Relaxed structures from a DFT study of Co on Al's site in Al2O3 (R-3c)

They can include metastable forms and reference structures, such as a clean host or a free molecule. Learned potentials proposed many of the starting structures, and made any amorphous part.

A periodic cell (Al31CoO48, charge +3, atomic moments summing to 2.8 μB), relaxed in r2SCAN:
80
Lattice="-4.7595 -8.2436 0 -9.5189 0 0 -4.7595 -2.7479 -8.6638" pbc="T T T"
Al -9.551 -8.212 -8.456
Al -7.149 -4.175 -8.458
Al -11.852 -4.11 -8.451
Al -14.274 -8.244 -8.433
O -13.327 -9.631 -7.593
O -15.947 -8.37 -7.596
O -11.173 -8.376 -7.584
O -8.795 -6.769 -7.588
O -13.549 -6.73 -7.596
O -10.975 -5.488 -7.587
O -6.194 -5.493 -7.583
O -8.777 -4.238 -7.59
O -11.18 -2.62 -7.585
O -8.664 -9.657 -7.525
O -13.542 -4.157 -7.521
O -6.328 -2.68 -7.534
Al -11.891 -6.857 -6.742
Al -7.152 -6.871 -6.742
Al -9.505 -2.764 -6.744
Co -4.753 -2.749 -6.653
Al -16.595 -9.6 -6.253
Al -9.518 -5.498 -6.254
Al -11.94 -9.573 -6.247
Al -14.29 -5.551 -6.25
O -10.266 -9.758 -5.405
O -14.978 -9.735 -5.417
O -7.88 -8.157 -5.444
O -12.635 -8.11 -5.417
O -15.212 -6.889 -5.419
O -10.443 -6.874 -5.421
O -12.636 -5.586 -5.439
O -7.863 -5.613 -5.421
O -10.246 -4.005 -5.422
O -5.456 -4.014 -5.406
O -8.032 -2.751 -5.449
O -12.83 -2.717 -5.415
Al -14.277 -8.243 -4.563
Al -9.495 -8.209 -4.559
Al -11.878 -4.156 -4.556
Al -7.179 -4.124 -4.558
Al -11.895 -6.885 -4.088
Al -7.125 -6.865 -4.087
Al -9.529 -2.743 -4.085
Al -4.762 -2.752 -3.995
O -10.972 -8.262 -3.263
O -8.773 -6.985 -3.253
O -11.176 -5.399 -3.251
O -6.4 -5.374 -3.265
O -8.601 -4.11 -3.253
O -11.182 -2.86 -3.266
O -4.022 -1.259 -3.252
O -6.216 -8.248 -3.246
O -13.549 -6.981 -3.247
O -3.832 -4.132 -3.249
O -6.418 -2.863 -3.245
O -8.786 -1.263 -3.247
Al -9.516 -5.497 -2.43
Al -4.758 -5.499 -2.425
Al -7.141 -1.377 -2.42
Al -2.375 -1.377 -2.423
Al -14.278 -8.245 -1.932
Al -9.498 -8.247 -1.924
Al -11.907 -4.137 -1.924
Al -7.145 -4.104 -1.924
O -7.839 -8.361 -1.062
O -12.634 -8.332 -1.053
O -10.215 -6.766 -1.096
O -5.503 -6.779 -1.053
O -12.836 -5.519 -1.065
O -8.069 -5.467 -1.098
O -10.265 -4.259 -1.095
O -5.493 -4.236 -1.095
O -7.878 -2.611 -1.06
O -3.105 -2.645 -1.095
O -10.416 -1.38 -1.057
O -5.677 -1.369 -1.095
Al -11.835 -6.86 -0.298
Al -7.177 -6.822 -0.296
Al -9.54 -2.804 -0.293
Al -4.758 -2.748 -0.249

A periodic cell (Al75CoO114), relaxed in r2SCAN:
190
Lattice="7.1392 9.6176 4.3319 11.8987 -1.3739 -4.3319 -4.7595 10.9915 -4.3319" pbc="T T T"
O 7.881 8.106 -7.576
O 5.46 9.731 -7.576
O 8.077 11.016 -7.576
Co 7.139 9.617 -6.654
Al 7.146 6.878 -6.271
Al 4.763 10.982 -6.271
Al 9.509 10.993 -6.271
O 8.79 4.232 -5.415
O 6.22 5.5 -5.418
O 10.978 5.494 -5.414
O 4.029 6.761 -5.413
O 8.791 6.755 -5.411
O 6.411 8.343 -5.394
O 1.649 8.355 -5.414
O 11.168 8.352 -5.413
O 3.834 9.618 -5.412
O 8.607 9.623 -5.395
O 1.65 10.88 -5.415
O 6.4 10.886 -5.395
O 11.164 10.88 -5.417
O 4.033 12.472 -5.417
O 8.792 12.479 -5.412
O 6.22 13.739 -5.413
O 10.977 13.739 -5.415
O 8.791 15.003 -5.414
Al 7.138 4.124 -4.574
Al 11.899 4.12 -4.572
Al -0.002 8.244 -4.573
Al 4.742 8.248 -4.567
Al 9.524 8.227 -4.566
Al 2.382 12.365 -4.575
Al 7.151 12.378 -4.566
Al 11.897 12.363 -4.574
Al 9.52 16.489 -4.573
Al 11.895 1.37 -4.086
Al 4.761 5.497 -4.093
Al 9.519 5.49 -4.09
Al -2.381 9.622 -4.086
Al 2.375 9.62 -4.09
Al 7.139 9.617 -4.075
Al 11.897 9.618 -4.093
Al 4.76 13.738 -4.093
Al 9.523 13.742 -4.09
Al 11.903 17.86 -4.086
O 8.057 0 -3.251
O 5.681 4.123 -3.25
O 5.489 6.984 -3.252
O 10.245 9.505 -3.252
O 12.626 11.102 -3.25
O 5.684 12.363 -3.252
O -1.649 13.632 -3.251
O 3.11 13.627 -3.25
O 15.01 15.221 -3.251
O 10.247 1.263 -3.248
O 7.868 2.859 -3.25
O 12.627 2.862 -3.249
O 10.441 4.12 -3.248
O 3.11 5.385 -3.249
O 7.869 5.384 -3.248
O 12.628 5.385 -3.248
O 0.73 6.981 -3.248
O 10.248 6.978 -3.246
O -1.455 8.242 -3.249
O 3.299 8.245 -3.246
O 8.061 8.241 -3.245
O 12.819 8.244 -3.249
O 0.728 9.507 -3.248
O 5.486 9.507 -3.245
O -1.65 11.104 -3.248
O 3.108 11.103 -3.248
O 7.87 11.104 -3.245
O 0.922 12.365 -3.25
O 10.441 12.366 -3.248
O 7.871 13.63 -3.246
O 12.628 13.628 -3.25
O 5.488 15.223 -3.249
O 10.25 15.225 -3.248
O 8.06 16.487 -3.248
O 12.821 16.486 -3.248
O 10.246 17.748 -3.249
Al 4.76 2.749 -2.407
Al 9.518 2.745 -2.406
Al 14.278 2.749 -2.407
Al -2.379 6.869 -2.407
Al 2.379 6.868 -2.405
Al 7.139 6.867 -2.404
Al 11.9 6.87 -2.405
Al -0.002 10.993 -2.406
Al 4.758 10.993 -2.404
Al 9.521 10.992 -2.404
Al 14.277 10.992 -2.407
Al 2.38 15.112 -2.407
Al 7.138 15.115 -2.406
Al 11.901 15.114 -2.406
Al 9.518 19.234 -2.407
Al 4.759 0 -1.925
Al 2.38 4.121 -1.925
Al 7.14 4.121 -1.926
Al 11.899 4.123 -1.926
Al 0 8.242 -1.926
Al 4.76 8.245 -1.922
Al 9.518 8.243 -1.922
Al 14.278 8.244 -1.925
Al 2.378 12.365 -1.926
Al 7.14 12.365 -1.922
Al 11.899 12.367 -1.926
Al 16.658 12.365 -1.925
Al 0 16.487 -1.925
Al 4.759 16.487 -1.925
Al 9.518 16.487 -1.926
O 4.031 1.485 -1.084
O 1.458 2.748 -1.084
O 6.218 2.747 -1.084
O -0.73 4.01 -1.082
O 4.032 4.011 -1.084
O 8.79 4.009 -1.083
O 1.652 5.607 -1.083
O 6.41 5.607 -1.084
O 11.169 5.607 -1.083
O 15.93 5.607 -1.082
O 3.838 6.87 -1.083
O 8.597 6.868 -1.081
O 13.356 6.87 -1.083
O 1.651 8.132 -1.083
O 6.411 8.132 -1.082
O 11.169 8.133 -1.083
O 15.929 8.132 -1.084
O 4.029 9.729 -1.081
O 8.79 9.729 -1.082
O 13.548 9.729 -1.084
O 1.457 10.992 -1.083
O 6.217 10.991 -1.082
O 10.977 10.991 -1.084
O 15.736 10.991 -1.084
O 4.031 12.254 -1.084
O 8.791 12.255 -1.081
O 13.549 12.255 -1.084
O 1.65 13.85 -1.084
O 6.41 13.85 -1.083
O 11.171 13.851 -1.083
O 3.838 15.112 -1.084
O 8.597 15.113 -1.083
O 1.651 16.375 -1.084
O 6.41 16.375 -1.083
O 4.031 17.972 -1.084
O 6.217 19.236 -1.082
Al 2.379 1.371 -0.244
Al 4.76 5.495 -0.241
Al 9.519 5.494 -0.24
Al 2.379 9.618 -0.24
Al 7.139 9.617 -0.236
Al 11.899 9.618 -0.241
Al 16.66 9.618 -0.244
Al 4.759 13.739 -0.241
Al 9.52 13.74 -0.24
Al 2.378 17.863 -0.245
Al 4.761 2.748 0.24
Al 2.38 6.87 0.241
Al 7.14 6.87 0.242
Al 11.898 6.869 0.241
Al 4.759 10.991 0.242
Al 9.518 10.992 0.242
Al 14.277 10.992 0.24
Al 2.38 15.112 0.24
Al 7.14 15.113 0.241
O 5.489 4.233 1.082
O 3.302 5.497 1.083
O 8.061 5.495 1.083
O 5.489 6.758 1.083
O 10.248 6.758 1.083
O 3.108 8.355 1.083
O 7.868 8.354 1.085
O 12.627 8.355 1.083
O 5.681 9.618 1.085
O 10.441 9.618 1.083
O 3.108 10.88 1.083
O 7.869 10.88 1.085
O 12.627 10.881 1.082
O 5.488 12.476 1.083
O 10.249 12.477 1.083
O 3.301 13.739 1.082
O 8.061 13.74 1.083
O 5.489 15.001 1.083
Al 4.76 8.244 1.927
Al 9.519 8.243 1.927
Al 7.14 12.365 1.928
Al 7.139 9.617 2.415
O 6.216 8.243 3.25
O 8.791 9.505 3.25
O 6.411 11.104 3.25

A periodic cell (Al75CoO114, charge -2, atomic moments summing to 2 μB), relaxed in r2SCAN:
190
Lattice="7.1392 9.6176 4.3319 11.8987 -1.3739 -4.3319 -4.7595 10.9915 -4.3319" pbc="T T T"
O 7.946 7.941 -7.633
O 5.284 9.758 -7.633
O 8.188 11.155 -7.633
Co 7.139 9.618 -6.806
Al 7.14 6.95 -6.263
Al 4.828 10.95 -6.264
Al 9.449 10.952 -6.263
O 8.793 4.222 -5.405
O 6.215 5.496 -5.417
O 10.981 5.489 -5.413
O 8.801 6.747 -5.402
O 4.014 6.752 -5.4
O 11.183 8.344 -5.4
O 1.643 8.355 -5.413
O 3.822 9.614 -5.403
O 1.64 10.883 -5.405
O 11.171 10.878 -5.417
O 4.032 12.479 -5.417
O 8.794 12.492 -5.402
O 10.984 13.748 -5.405
O 6.219 13.757 -5.4
O 8.793 15.009 -5.413
O 6.377 8.257 -5.282
O 8.698 9.638 -5.282
O 6.342 10.958 -5.282
Al 7.137 4.135 -4.579
Al 11.898 4.121 -4.568
Al -0.001 8.245 -4.568
Al 2.392 12.361 -4.579
Al 11.889 12.357 -4.579
Al 9.52 16.488 -4.568
Al 4.752 8.24 -4.549
Al 9.526 8.239 -4.548
Al 7.14 12.374 -4.548
Al 7.139 9.618 -4.2
Al 11.9 1.367 -4.075
Al 4.763 5.5 -4.091
Al 9.517 5.495 -4.093
Al -2.387 9.62 -4.075
Al 2.38 9.62 -4.093
Al 11.893 9.619 -4.091
Al 4.761 13.734 -4.091
Al 9.52 13.738 -4.093
Al 11.903 17.866 -4.075
O 12.629 2.886 -3.252
O -1.436 8.229 -3.252
O 10.224 17.738 -3.252
O 7.996 0.043 -3.244
O 10.245 1.277 -3.249
O 7.863 2.872 -3.249
O 5.68 4.122 -3.249
O 10.437 4.124 -3.243
O 3.107 5.385 -3.247
O 7.865 5.39 -3.244
O 12.628 5.393 -3.247
O 0.736 6.976 -3.247
O 5.461 6.955 -3.195
O 10.253 6.971 -3.239
O 3.29 8.244 -3.239
O 8.072 8.244 -3.219
O 12.821 8.242 -3.247
O 0.733 9.509 -3.243
O 5.483 9.497 -3.219
O 10.285 9.496 -3.195
O -1.638 11.098 -3.249
O 3.115 11.103 -3.244
O 7.862 11.112 -3.219
O 12.628 11.102 -3.249
O 0.935 12.363 -3.249
O 5.672 12.403 -3.195
O 10.437 12.36 -3.244
O 3.109 13.629 -3.249
O 7.874 13.638 -3.239
O 12.619 13.617 -3.249
O -1.581 13.663 -3.244
O 15.003 15.146 -3.244
O 5.49 15.226 -3.247
O 10.248 15.22 -3.243
O 8.053 16.484 -3.247
O 12.809 16.478 -3.249
Al 9.517 2.735 -2.4
Al 14.285 2.728 -2.409
Al 4.757 2.753 -2.403
Al -2.4 6.874 -2.409
Al 2.381 6.872 -2.401
Al 7.136 6.884 -2.408
Al 11.896 6.869 -2.401
Al -0.01 11 -2.4
Al 4.773 10.988 -2.409
Al 9.508 10.982 -2.409
Al 14.275 10.987 -2.403
Al 2.385 15.113 -2.403
Al 7.141 15.111 -2.401
Al 11.911 15.118 -2.4
Al 9.533 19.251 -2.409
Al 4.755 0.001 -1.92
Al 2.386 4.131 -1.933
Al 7.142 4.128 -1.928
Al 11.902 4.121 -1.925
Al -0.003 8.241 -1.925
Al 4.766 8.248 -1.918
Al 9.512 8.247 -1.918
Al 14.267 8.244 -1.933
Al 2.384 12.36 -1.928
Al 7.14 12.358 -1.918
Al 11.892 12.365 -1.928
Al 16.659 12.361 -1.92
Al 0.003 16.49 -1.92
Al 4.764 16.477 -1.933
Al 9.518 16.491 -1.925
O 4.035 1.494 -1.085
O 1.471 2.774 -1.124
O 6.223 2.75 -1.083
O -0.729 4.016 -1.081
O 4.042 4.024 -1.093
O 8.788 4.014 -1.081
O 1.653 5.612 -1.082
O 6.416 5.607 -1.073
O 11.171 5.605 -1.082
O 15.924 5.604 -1.081
O 3.833 6.874 -1.072
O 8.6 6.868 -1.071
O 13.351 6.869 -1.083
O 1.648 8.132 -1.082
O 6.411 8.131 -1.063
O 11.168 8.127 -1.072
O 15.9 8.131 -1.124
O 4.027 9.727 -1.071
O 8.79 9.731 -1.063
O 13.532 9.733 -1.093
O 1.461 10.991 -1.081
O 6.215 10.991 -1.063
O 10.974 10.997 -1.074
O 15.727 10.991 -1.085
O 4.027 12.25 -1.074
O 8.79 12.258 -1.071
O 13.544 12.258 -1.082
O 1.65 13.845 -1.083
O 11.167 13.848 -1.081
O 6.416 13.852 -1.072
O 3.843 15.097 -1.093
O 8.598 15.116 -1.082
O 1.656 16.368 -1.085
O 6.413 16.372 -1.082
O 4.046 17.948 -1.124
O 6.222 19.232 -1.081
Al 2.381 1.406 -0.228
Al 4.763 5.501 -0.236
Al 9.522 5.495 -0.24
Al 2.377 9.616 -0.24
Al 7.139 9.618 -0.22
Al 11.892 9.618 -0.236
Al 16.63 9.603 -0.228
Al 4.762 13.734 -0.236
Al 9.518 13.743 -0.24
Al 2.406 17.844 -0.228
Al 4.779 2.753 0.245
Al 2.38 6.867 0.244
Al 7.141 6.87 0.246
Al 11.9 6.871 0.244
Al 4.759 10.989 0.246
Al 9.517 10.993 0.246
Al 14.264 11.006 0.245
Al 2.374 15.094 0.245
Al 7.137 15.114 0.244
O 5.503 4.242 1.082
O 3.304 5.496 1.087
O 8.063 5.489 1.078
O 5.487 6.762 1.088
O 10.254 6.756 1.076
O 3.103 8.35 1.076
O 7.867 8.354 1.092
O 12.626 8.357 1.087
O 5.681 9.619 1.092
O 10.438 9.615 1.089
O 3.101 10.881 1.078
O 7.869 10.88 1.092
O 12.612 10.888 1.082
O 5.492 12.476 1.088
O 10.252 12.482 1.078
O 3.302 13.722 1.082
O 8.06 13.746 1.077
O 5.487 14.999 1.087
Al 4.754 8.25 1.939
Al 9.516 8.236 1.939
Al 7.147 12.367 1.939
Al 7.139 9.618 2.448
O 6.212 8.233 3.252
O 8.801 9.507 3.252
O 6.404 11.113 3.252

A periodic cell (Al75CoO114, charge -1, atomic moments summing to 2.9 μB), relaxed in r2SCAN:
190
Lattice="7.1392 9.6176 4.3319 11.8987 -1.3739 -4.3319 -4.7595 10.9915 -4.3319" pbc="T T T"
O 7.93 7.995 -7.615
O 5.339 9.745 -7.616
O 8.15 11.114 -7.616
Co 7.14 9.617 -6.849
Al 7.142 6.898 -6.256
Al 4.782 10.975 -6.256
Al 9.493 10.98 -6.256
O 8.794 4.225 -5.41
O 6.216 5.493 -5.417
O 10.98 5.492 -5.415
O 8.798 6.75 -5.408
O 4.022 6.754 -5.408
O 11.178 8.35 -5.408
O 1.645 8.354 -5.415
O 3.826 9.615 -5.409
O 1.642 10.881 -5.41
O 11.172 10.881 -5.417
O 4.029 12.479 -5.417
O 8.793 12.489 -5.409
O 6.218 13.749 -5.408
O 10.982 13.747 -5.41
O 8.792 15.008 -5.415
O 6.394 8.293 -5.34
O 8.658 9.634 -5.341
O 6.366 10.925 -5.341
Al 7.139 4.127 -4.576
Al 11.9 4.125 -4.571
Al 0.002 8.241 -4.571
Al 4.757 8.24 -4.563
Al 9.523 8.244 -4.563
Al 2.384 12.363 -4.576
Al 7.138 12.369 -4.563
Al 11.894 12.363 -4.576
Al 9.516 16.487 -4.571
Al 7.139 9.617 -4.151
Al 11.9 1.387 -4.09
Al 4.762 5.496 -4.092
Al 9.517 5.497 -4.092
Al -2.37 9.61 -4.09
Al 2.381 9.619 -4.092
Al 11.897 9.62 -4.092
Al 4.758 13.737 -4.093
Al 9.519 13.738 -4.092
Al 11.887 17.856 -4.09
O 10.247 1.269 -3.25
O 12.631 2.879 -3.252
O 3.109 5.384 -3.25
O -1.442 8.231 -3.252
O 12.821 8.244 -3.25
O -1.645 11.1 -3.25
O 5.488 15.225 -3.25
O 12.815 16.484 -3.25
O 10.229 17.743 -3.252
O 8.02 0.027 -3.244
O 7.866 2.866 -3.249
O 5.681 4.121 -3.25
O 10.439 4.125 -3.248
O 7.866 5.387 -3.246
O 12.628 5.392 -3.25
O 0.735 6.977 -3.25
O 5.474 6.966 -3.222
O 10.251 6.977 -3.245
O 3.296 8.243 -3.245
O 8.067 8.245 -3.235
O 0.732 9.507 -3.248
O 5.487 9.5 -3.235
O 10.268 9.501 -3.222
O 3.112 11.103 -3.246
O 7.864 11.108 -3.235
O 12.629 11.103 -3.25
O 0.929 12.364 -3.249
O 5.676 12.385 -3.222
O 10.439 12.363 -3.247
O 3.108 13.629 -3.25
O 7.87 13.633 -3.245
O 12.623 13.623 -3.249
O -1.606 13.65 -3.244
O 10.247 15.222 -3.248
O 15.004 15.176 -3.245
O 8.054 16.484 -3.25
Al 9.519 2.743 -2.404
Al 14.284 2.743 -2.408
Al 4.759 2.751 -2.404
Al -2.387 6.868 -2.408
Al 2.382 6.87 -2.405
Al 7.138 6.878 -2.409
Al 11.898 6.872 -2.405
Al -0.004 10.994 -2.404
Al 4.766 10.989 -2.409
Al 9.513 10.987 -2.409
Al 14.276 10.99 -2.404
Al 2.382 15.113 -2.404
Al 7.138 15.112 -2.405
Al 11.903 15.115 -2.404
Al 9.521 19.242 -2.408
Al 4.756 0.004 -1.925
Al 2.384 4.13 -1.932
Al 7.139 4.126 -1.927
Al 11.9 4.123 -1.927
Al 0 8.242 -1.927
Al 4.763 8.247 -1.924
Al 9.515 8.245 -1.924
Al 14.269 8.243 -1.932
Al 2.383 12.364 -1.927
Al 7.14 12.361 -1.924
Al 11.895 12.364 -1.927
Al 16.657 12.361 -1.925
Al 0.005 16.489 -1.925
Al 4.764 16.48 -1.932
Al 9.517 16.488 -1.927
O 4.032 1.491 -1.083
O 6.221 2.749 -1.083
O 1.465 2.767 -1.11
O -0.729 4.015 -1.084
O 4.036 4.018 -1.089
O 8.788 4.014 -1.083
O 1.652 5.612 -1.084
O 6.413 5.609 -1.078
O 11.17 5.607 -1.084
O 15.926 5.605 -1.084
O 3.837 6.873 -1.079
O 8.598 6.869 -1.079
O 13.352 6.868 -1.084
O 1.651 8.132 -1.084
O 6.41 8.13 -1.073
O 11.168 8.131 -1.079
O 15.909 8.13 -1.109
O 4.029 9.728 -1.079
O 8.792 9.73 -1.073
O 13.541 9.731 -1.089
O 1.462 10.991 -1.083
O 6.215 10.992 -1.073
O 10.974 10.993 -1.078
O 15.731 10.99 -1.083
O 4.03 12.251 -1.078
O 8.79 12.256 -1.079
O 13.546 12.257 -1.083
O 1.65 13.847 -1.083
O 6.413 13.85 -1.079
O 11.168 13.848 -1.083
O 3.841 15.105 -1.089
O 8.597 15.114 -1.084
O 1.654 16.372 -1.083
O 6.414 16.373 -1.084
O 4.043 17.957 -1.109
O 6.221 19.234 -1.084
Al 2.382 1.396 -0.236
Al 4.761 5.499 -0.239
Al 9.52 5.496 -0.242
Al 2.379 9.616 -0.242
Al 7.139 9.618 -0.237
Al 11.895 9.617 -0.239
Al 16.638 9.609 -0.236
Al 4.762 13.736 -0.239
Al 9.518 13.74 -0.242
Al 2.398 17.848 -0.236
Al 4.773 2.753 0.242
Al 2.381 6.869 0.241
Al 7.142 6.87 0.243
Al 11.898 6.872 0.241
Al 4.758 10.989 0.243
Al 9.517 10.994 0.243
Al 14.268 11.001 0.242
Al 2.377 15.099 0.242
Al 7.138 15.112 0.241
O 5.497 4.239 1.081
O 3.305 5.498 1.085
O 8.063 5.491 1.079
O 5.49 6.762 1.086
O 10.252 6.757 1.078
O 3.105 8.353 1.078
O 7.867 8.357 1.086
O 12.624 8.357 1.085
O 5.684 9.618 1.086
O 10.436 9.618 1.086
O 3.103 10.881 1.079
O 7.867 10.878 1.086
O 12.618 10.885 1.081
O 5.491 12.473 1.086
O 10.251 12.481 1.079
O 3.302 13.729 1.081
O 8.061 13.744 1.078
O 5.488 14.998 1.085
Al 4.756 8.248 1.928
Al 9.517 8.238 1.928
Al 7.145 12.367 1.928
Al 7.139 9.618 2.421
O 6.215 8.241 3.255
O 8.793 9.505 3.255
O 6.41 11.106 3.254

A periodic cell (Al75CoO114, charge +1, atomic moments summing to 1 μB), relaxed in r2SCAN:
190
Lattice="7.1392 9.6176 4.3319 11.8987 -1.3739 -4.3319 -4.7595 10.9915 -4.3319" pbc="T T T"
O 7.881 8.153 -7.556
O 5.505 9.705 -7.555
O 8.039 10.992 -7.558
Co 7.139 9.617 -6.669
Al 7.143 6.846 -6.267
Al 4.739 11.002 -6.266
Al 9.538 11.006 -6.267
O 8.788 4.238 -5.419
O 6.218 5.496 -5.415
O 10.975 5.498 -5.417
O 4.033 6.761 -5.417
O 8.787 6.76 -5.419
O 1.655 8.356 -5.417
O 6.425 8.352 -5.41
O 11.166 8.355 -5.418
O 3.842 9.62 -5.42
O 8.591 9.63 -5.411
O 1.657 10.88 -5.419
O 6.401 10.87 -5.409
O 11.169 10.88 -5.415
O 4.031 12.476 -5.415
O 8.791 12.473 -5.419
O 6.219 13.736 -5.418
O 10.974 13.734 -5.419
O 8.789 14.999 -5.417
Al 7.139 4.119 -4.572
Al 11.899 4.126 -4.576
Al 0.004 8.241 -4.576
Al 4.728 8.247 -4.56
Al 9.532 8.214 -4.56
Al 2.378 12.368 -4.572
Al 7.159 12.391 -4.56
Al 11.902 12.366 -4.572
Al 9.516 16.485 -4.576
Al 11.879 1.386 -4.099
Al 4.759 5.495 -4.091
Al 9.519 5.486 -4.09
Al -2.358 9.629 -4.1
Al 2.371 9.623 -4.089
Al 11.9 9.616 -4.091
Al 4.76 13.741 -4.091
Al 9.528 13.744 -4.09
Al 11.898 17.835 -4.1
Al 7.138 9.618 -4.033
O 8.074 -0.012 -3.258
O 7.868 2.855 -3.251
O 12.624 2.857 -3.251
O 10.441 4.118 -3.25
O 7.868 5.383 -3.25
O 12.627 5.383 -3.25
O 0.728 6.982 -3.25
O 5.494 6.991 -3.263
O -1.457 8.248 -3.251
O 10.237 9.506 -3.263
O 3.108 11.103 -3.25
O 0.919 12.368 -3.251
O 5.687 12.356 -3.262
O 10.443 12.366 -3.25
O -1.666 13.624 -3.257
O 12.632 13.629 -3.251
O 10.252 15.227 -3.25
O 15.012 15.239 -3.258
O 8.064 16.488 -3.25
O 10.253 17.747 -3.251
O 10.242 1.254 -3.246
O 5.683 4.124 -3.249
O 3.109 5.386 -3.248
O 10.246 6.976 -3.248
O 3.299 8.248 -3.248
O 8.061 8.239 -3.248
O 12.82 8.243 -3.248
O 0.725 9.508 -3.25
O 5.485 9.509 -3.247
O -1.654 11.112 -3.247
O 7.873 11.104 -3.247
O 12.625 11.102 -3.249
O 3.111 13.626 -3.249
O 7.874 13.628 -3.248
O 5.49 15.223 -3.248
O 12.831 16.485 -3.247
Al 4.762 2.75 -2.411
Al 9.516 2.751 -2.406
Al 14.274 2.754 -2.41
Al -2.372 6.871 -2.411
Al 2.378 6.869 -2.406
Al 7.138 6.863 -2.401
Al 11.901 6.868 -2.406
Al 0.004 10.993 -2.406
Al 4.754 10.996 -2.401
Al 9.526 10.994 -2.401
Al 14.276 10.992 -2.411
Al 2.381 15.11 -2.411
Al 7.141 15.116 -2.406
Al 11.898 15.109 -2.406
Al 9.517 19.228 -2.411
Al 4.767 -0.002 -1.932
Al 2.379 4.12 -1.924
Al 7.14 4.12 -1.925
Al 11.897 4.124 -1.927
Al 0.004 8.244 -1.927
Al 4.758 8.244 -1.916
Al 9.52 8.241 -1.917
Al 14.281 8.243 -1.924
Al 2.378 12.365 -1.925
Al 7.141 12.367 -1.916
Al 11.9 12.367 -1.925
Al 16.657 12.372 -1.932
Al -0.005 16.482 -1.932
Al 4.759 16.488 -1.924
Al 9.518 16.484 -1.927
O 4.039 1.483 -1.089
O 1.453 2.738 -1.074
O 6.218 2.748 -1.085
O -0.731 4.011 -1.084
O 4.029 4.008 -1.083
O 8.791 4.009 -1.083
O 1.651 5.606 -1.084
O 6.409 5.606 -1.086
O 11.169 5.608 -1.082
O 15.931 5.604 -1.085
O 3.838 6.868 -1.085
O 8.596 6.869 -1.081
O 13.358 6.87 -1.084
O 1.652 8.133 -1.081
O 6.411 8.134 -1.084
O 11.171 8.133 -1.085
O 15.942 8.133 -1.073
O 4.031 9.73 -1.081
O 8.789 9.728 -1.084
O 13.553 9.729 -1.083
O 1.456 10.991 -1.083
O 6.22 10.99 -1.084
O 10.979 10.99 -1.085
O 15.734 11 -1.089
O 4.031 12.256 -1.085
O 8.791 12.253 -1.081
O 13.549 12.254 -1.085
O 1.652 13.85 -1.085
O 6.41 13.851 -1.085
O 11.171 13.852 -1.083
O 3.837 15.115 -1.084
O 8.598 15.112 -1.081
O 1.645 16.369 -1.09
O 6.41 16.377 -1.084
O 4.025 17.982 -1.074
O 6.22 19.237 -1.085
Al 2.4 1.369 -0.264
Al 16.652 9.639 -0.265
Al 2.367 17.845 -0.265
Al 4.759 5.494 -0.244
Al 9.519 5.494 -0.24
Al 2.379 9.619 -0.239
Al 7.14 9.617 -0.237
Al 11.901 9.617 -0.244
Al 4.759 13.741 -0.244
Al 9.521 13.739 -0.239
Al 4.761 2.75 0.237
Al 2.379 6.871 0.24
Al 7.139 6.869 0.241
Al 11.899 6.868 0.24
Al 4.76 10.992 0.242
Al 9.52 10.991 0.242
Al 14.275 10.992 0.237
Al 2.381 15.11 0.236
Al 7.141 15.114 0.24
O 5.487 4.232 1.081
O 3.3 5.496 1.079
O 8.061 5.498 1.085
O 5.489 6.757 1.082
O 10.247 6.759 1.085
O 3.11 8.356 1.085
O 7.869 8.354 1.086
O 12.629 8.353 1.079
O 5.681 9.618 1.086
O 10.443 9.619 1.083
O 3.111 10.88 1.086
O 7.869 10.881 1.086
O 12.63 10.879 1.081
O 5.487 12.477 1.083
O 10.247 12.475 1.085
O 3.302 13.741 1.081
O 8.062 13.738 1.085
O 5.49 15.003 1.079
Al 4.761 8.241 1.92
Al 9.521 8.245 1.92
Al 7.138 12.366 1.92
Al 7.14 9.617 2.405
O 6.222 8.242 3.255
O 8.789 9.51 3.255
O 6.408 11.099 3.256
